Relaxed structures: BaFe2P2

In BaFe2P2, a fraction x of the Ba atoms was replaced by Sr. Every composition used one cell of 10 atoms with 2 of these sites, and the atoms and the lattice relaxed.

BaFe2P2 (I4/mmm), relaxed in LDA (GPAW):
{"group": "I4/mmm", "cell": {"a": 3.748, "c": 12.037}, "sites": [["Ba", "2a", 0, 0, 0], ["Fe", "4d", 0, 0.5, 0.25], ["P", "4e", 0, 0, 0.34]]}

SrFe2P2 (I4/mmm), relaxed in LDA (GPAW):
{"group": "I4/mmm", "cell": {"a": 3.755, "c": 10.945}, "sites": [["Fe", "4d", 0, 0.5, 0.25], ["P", "4e", 0, 0, 0.3479], ["Sr", "2a", 0, 0, 0]]}
